Relaxed structures: BaSrO2

Biaxial strain was applied to BaSrO2 in the (0001) plane. Positive strain is tensile. Indices refer to the conventional cell of the ordered crystal (R-3m). On the cubic axes of the simpler crystal in which Sr and Ba aren't told apart, (0001) is of the type {111}. The atoms and the rest of the lattice relaxed, so that the only stress is the imposed one.

BaSrO2 (R-3m), relaxed in PBE (VASP):
{"group": "R-3m", "cell": {"a": 3.822, "c": 18.802}, "sites": [["Ba", "3a", 0, 0, 0], ["O", "6c", 0, 0, 0.2447], ["Sr", "3b", 0, 0, 0.5]]}

BaSrO2 (R-3m), -1.5% biaxial strain in the (0001) plane, relaxed in PBE (VASP):
{"group": "R-3m", "cell": {"a": 3.764, "c": 18.991}, "sites": [["Ba", "3a", 0, 0, 0], ["O", "6c", 0, 0, 0.2446], ["Sr", "3b", 0, 0, 0.5]]}

BaSrO2 (R-3m), -3% biaxial strain in the (0001) plane, relaxed in PBE (VASP):
{"group": "R-3m", "cell": {"a": 3.707, "c": 19.179}, "sites": [["Ba", "3a", 0, 0, 0], ["O", "6c", 0, 0, 0.2445], ["Sr", "3b", 0, 0, 0.5]]}

BaSrO2 (R-3m), -4.5% biaxial strain in the (0001) plane, relaxed in PBE (VASP):
{"group": "R-3m", "cell": {"a": 3.65, "c": 19.367}, "sites": [["Ba", "3a", 0, 0, 0], ["O", "6c", 0, 0, 0.2444], ["Sr", "3b", 0, 0, 0.5]]}

BaSrO2 (R-3m), -4.5% biaxial strain in the (0001) plane, other dimensions held, relaxed in PBE (VASP):
{"group": "R-3m", "cell": {"a": 3.65, "c": 18.802}, "sites": [["Ba", "3a", 0, 0, 0], ["O", "6c", 0, 0, 0.2441], ["Sr", "3b", 0, 0, 0.5]]}
